Relaxed structures: CaYPt2

In CaYPt2, one Pt atom in 16 was replaced by Al, Ir or Au. All runs used one cell of 32 atoms, in which the atoms and the lattice relaxed.

CaYPt2 (Fm-3m), relaxed in r2SCAN+SOC:
{"group": "Fm-3m", "cell": {"a": 6.925}, "sites": [["Ca", "4a", 0, 0, 0], ["Pt", "8c", 0.25, 0.25, 0.25], ["Y", "4b", 0, 0, 0.5]]}

CaYPt2 (Fm-3m), relaxed in HSEsol:
{"group": "Fm-3m", "cell": {"a": 6.872}, "sites": [["Ca", "4a", 0, 0, 0], ["Pt", "8c", 0.25, 0.25, 0.25], ["Y", "4b", 0, 0, 0.5]]}

CaYPt2 (Fm-3m), relaxed in HSE06:
{"group": "Fm-3m", "cell": {"a": 6.945}, "sites": [["Ca", "4a", 0, 0, 0], ["Pt", "8c", 0.25, 0.25, 0.25], ["Y", "4b", 0, 0, 0.5]]}

Al substituting for Pt in CaYPt2 (Fm-3m), 1 in 16, relaxed in r2SCAN:
{"group": "F-43m", "cell": {"a": 13.903}, "sites": [["Al", "4a", 0, 0, 0], ["Ca", "16e", 0.1237, 0.1237, 0.6237], ["Ca", "16e", 0.1277, 0.1277, 0.1277], ["Pt", "4b", 0, 0, 0.5], ["Pt", "4c", 0.25, 0.25, 0.25], ["Pt", "4d", 0.25, 0.25, 0.75], ["Pt", "24f", 0, 0, 0.2424], ["Pt", "24g", 0, 0.25, 0.25], ["Y", "16e", 0.1239, 0.1239, 0.3761], ["Y", "16e", 0.1283, 0.1283, 0.8717]]}

Al substituting for Pt in CaYPt2 (Fm-3m), 1 in 16, relaxed in PBEsol:
{"group": "F-43m", "cell": {"a": 13.772}, "sites": [["Al", "4a", 0, 0, 0], ["Ca", "16e", 0.1238, 0.1238, 0.6238], ["Ca", "16e", 0.1276, 0.1276, 0.1276], ["Pt", "4b", 0, 0, 0.5], ["Pt", "4c", 0.25, 0.25, 0.25], ["Pt", "4d", 0.25, 0.25, 0.75], ["Pt", "24f", 0, 0, 0.243], ["Pt", "24g", 0.0001, 0.25, 0.25], ["Y", "16e", 0.1241, 0.1241, 0.3759], ["Y", "16e", 0.1284, 0.1284, 0.8716]]}

Al substituting for Pt in CaYPt2 (Fm-3m), 1 in 16, relaxed in r2SCAN+SOC:
{"group": "F-43m", "cell": {"a": 13.891}, "sites": [["Al", "4a", 0, 0, 0], ["Ca", "16e", 0.1238, 0.1238, 0.6238], ["Ca", "16e", 0.1277, 0.1277, 0.1277], ["Pt", "4b", 0, 0, 0.5], ["Pt", "4c", 0.25, 0.25, 0.25], ["Pt", "4d", 0.25, 0.25, 0.75], ["Pt", "24f", 0, 0, 0.2426], ["Pt", "24g", 0.0001, 0.25, 0.25], ["Y", "16e", 0.1242, 0.1242, 0.3758], ["Y", "16e", 0.1285, 0.1285, 0.8715]]}

Al substituting for Pt in CaYPt2 (Fm-3m), 1 in 16, relaxed in HSEsol:
{"group": "F-43m", "cell": {"a": 13.788}, "sites": [["Al", "4a", 0, 0, 0], ["Ca", "16e", 0.1238, 0.1238, 0.6238], ["Ca", "16e", 0.1276, 0.1276, 0.1276], ["Pt", "4b", 0, 0, 0.5], ["Pt", "4c", 0.25, 0.25, 0.25], ["Pt", "4d", 0.25, 0.25, 0.75], ["Pt", "24f", 0, 0, 0.2429], ["Pt", "24g", 0.0001, 0.25, 0.75], ["Y", "16e", 0.1241, 0.1241, 0.3759], ["Y", "16e", 0.1282, 0.1282, 0.8718]]}

Al substituting for Pt in CaYPt2 (Fm-3m), 1 in 16, relaxed in HSE06:
{"group": "F-43m", "cell": {"a": 13.937}, "sites": [["Al", "4a", 0, 0, 0], ["Ca", "16e", 0.1238, 0.1238, 0.6238], ["Ca", "16e", 0.1275, 0.1275, 0.1275], ["Pt", "4b", 0, 0, 0.5], ["Pt", "4c", 0.25, 0.25, 0.25], ["Pt", "4d", 0.25, 0.25, 0.75], ["Pt", "24f", 0, 0, 0.2423], ["Pt", "24g", 0.0001, 0.25, 0.75], ["Y", "16e", 0.124, 0.124, 0.376], ["Y", "16e", 0.1282, 0.1282, 0.8718]]}

Ir substituting for Pt in CaYPt2 (Fm-3m), 1 in 16, relaxed in r2SCAN:
{"group": "F-43m", "cell": {"a": 13.846}, "sites": [["Ca", "16e", 0.1246, 0.1246, 0.1246], ["Ca", "16e", 0.1254, 0.1254, 0.6254], ["Ir", "4a", 0, 0, 0], ["Pt", "4b", 0, 0, 0.5], ["Pt", "4c", 0.25, 0.25, 0.25], ["Pt", "4d", 0.25, 0.25, 0.75], ["Pt", "24f", 0, 0, 0.2497], ["Pt", "24g", 0.0003, 0.25, 0.25], ["Y", "16e", 0.1232, 0.1232, 0.8768], ["Y", "16e", 0.1247, 0.1247, 0.3753]]}

Ir substituting for Pt in CaYPt2 (Fm-3m), 1 in 16, relaxed in PBEsol:
{"group": "F-43m", "cell": {"a": 13.718}, "sites": [["Ca", "16e", 0.1246, 0.1246, 0.1246], ["Ca", "16e", 0.1254, 0.1254, 0.6254], ["Ir", "4a", 0, 0, 0], ["Pt", "4b", 0, 0, 0.5], ["Pt", "4c", 0.25, 0.25, 0.25], ["Pt", "4d", 0.25, 0.25, 0.75], ["Pt", "24f", 0, 0, 0.2497], ["Pt", "24g", 0.0003, 0.25, 0.25], ["Y", "16e", 0.1233, 0.1233, 0.8767], ["Y", "16e", 0.1248, 0.1248, 0.3752]]}

Ir substituting for Pt in CaYPt2 (Fm-3m), 1 in 16, relaxed in r2SCAN+SOC:
{"group": "F-43m", "cell": {"a": 13.836}, "sites": [["Ca", "16e", 0.1247, 0.1247, 0.1247], ["Ca", "16e", 0.1254, 0.1254, 0.6254], ["Ir", "4a", 0, 0, 0], ["Pt", "4b", 0, 0, 0.5], ["Pt", "4c", 0.25, 0.25, 0.25], ["Pt", "4d", 0.25, 0.25, 0.75], ["Pt", "24f", 0, 0, 0.2495], ["Pt", "24g", 0.0003, 0.25, 0.25], ["Y", "16e", 0.1234, 0.1234, 0.8766], ["Y", "16e", 0.1247, 0.1247, 0.3753]]}

Ir substituting for Pt in CaYPt2 (Fm-3m), 1 in 16, relaxed in HSEsol:
{"group": "F-43m", "cell": {"a": 13.73}, "sites": [["Ca", "16e", 0.1245, 0.1245, 0.1245], ["Ca", "16e", 0.1254, 0.1254, 0.6254], ["Ir", "4a", 0, 0, 0], ["Pt", "4b", 0, 0, 0.5], ["Pt", "4c", 0.25, 0.25, 0.25], ["Pt", "4d", 0.25, 0.25, 0.75], ["Pt", "24f", 0, 0, 0.2494], ["Pt", "24g", 0.0003, 0.25, 0.25], ["Y", "16e", 0.1232, 0.1232, 0.8768], ["Y", "16e", 0.1247, 0.1247, 0.3753]]}

Ir substituting for Pt in CaYPt2 (Fm-3m), 1 in 16, relaxed in HSE06:
{"group": "F-43m", "cell": {"a": 13.877}, "sites": [["Ca", "16e", 0.1246, 0.1246, 0.1246], ["Ca", "16e", 0.1255, 0.1255, 0.6255], ["Ir", "4a", 0, 0, 0], ["Pt", "4b", 0, 0, 0.5], ["Pt", "4c", 0.25, 0.25, 0.25], ["Pt", "4d", 0.25, 0.25, 0.75], ["Pt", "24f", 0, 0, 0.2494], ["Pt", "24g", 0.0003, 0.25, 0.25], ["Y", "16e", 0.123, 0.123, 0.877], ["Y", "16e", 0.1247, 0.1247, 0.3753]]}

Au substituting for Pt in CaYPt2 (Fm-3m), 1 in 16, relaxed in r2SCAN:
{"group": "F-43m", "cell": {"a": 13.883}, "sites": [["Au", "4a", 0, 0, 0], ["Ca", "16e", 0.1244, 0.1244, 0.6244], ["Ca", "16e", 0.1261, 0.1261, 0.1261], ["Pt", "4b", 0, 0, 0.5], ["Pt", "4c", 0.25, 0.25, 0.25], ["Pt", "4d", 0.25, 0.25, 0.75], ["Pt", "24f", 0, 0, 0.2495], ["Pt", "24g", 0.0001, 0.25, 0.75], ["Y", "16e", 0.1247, 0.1247, 0.3753], ["Y", "16e", 0.127, 0.127, 0.873]]}

Au substituting for Pt in CaYPt2 (Fm-3m), 1 in 16, relaxed in PBEsol:
{"group": "F-43m", "cell": {"a": 13.754}, "sites": [["Au", "4a", 0, 0, 0], ["Ca", "16e", 0.1245, 0.1245, 0.6245], ["Ca", "16e", 0.126, 0.126, 0.126], ["Pt", "4b", 0, 0, 0.5], ["Pt", "4c", 0.25, 0.25, 0.25], ["Pt", "4d", 0.25, 0.25, 0.75], ["Pt", "24f", 0, 0, 0.2496], ["Pt", "24g", 0.0001, 0.25, 0.75], ["Y", "16e", 0.1247, 0.1247, 0.3753], ["Y", "16e", 0.1269, 0.1269, 0.8731]]}

Au substituting for Pt in CaYPt2 (Fm-3m), 1 in 16, relaxed in r2SCAN+SOC:
{"group": "F-43m", "cell": {"a": 13.874}, "sites": [["Au", "4a", 0, 0, 0], ["Ca", "16e", 0.1244, 0.1244, 0.6244], ["Ca", "16e", 0.126, 0.126, 0.126], ["Pt", "4b", 0, 0, 0.5], ["Pt", "4c", 0.25, 0.25, 0.25], ["Pt", "4d", 0.25, 0.25, 0.75], ["Pt", "24f", 0, 0, 0.2496], ["Pt", "24g", 0.0001, 0.25, 0.75], ["Y", "16e", 0.1247, 0.1247, 0.3753], ["Y", "16e", 0.1269, 0.1269, 0.8731]]}

Au substituting for Pt in CaYPt2 (Fm-3m), 1 in 16, relaxed in HSEsol:
{"group": "F-43m", "cell": {"a": 13.768}, "sites": [["Au", "4a", 0, 0, 0], ["Ca", "16e", 0.1244, 0.1244, 0.6244], ["Ca", "16e", 0.1261, 0.1261, 0.1261], ["Pt", "4b", 0, 0, 0.5], ["Pt", "4c", 0.25, 0.25, 0.25], ["Pt", "4d", 0.25, 0.25, 0.75], ["Pt", "24f", 0, 0, 0.2496], ["Pt", "24g", 0.0001, 0.25, 0.75], ["Y", "16e", 0.1247, 0.1247, 0.3753], ["Y", "16e", 0.1269, 0.1269, 0.8731]]}

Au substituting for Pt in CaYPt2 (Fm-3m), 1 in 16, relaxed in HSE06:
{"group": "F-43m", "cell": {"a": 13.917}, "sites": [["Au", "4a", 0, 0, 0], ["Ca", "16e", 0.1244, 0.1244, 0.6244], ["Ca", "16e", 0.1261, 0.1261, 0.1261], ["Pt", "4b", 0, 0, 0.5], ["Pt", "4c", 0.25, 0.25, 0.25], ["Pt", "4d", 0.25, 0.25, 0.75], ["Pt", "24f", 0, 0, 0.2495], ["Pt", "24g", 0.0002, 0.25, 0.75], ["Y", "16e", 0.1247, 0.1247, 0.3753], ["Y", "16e", 0.1271, 0.1271, 0.8729]]}
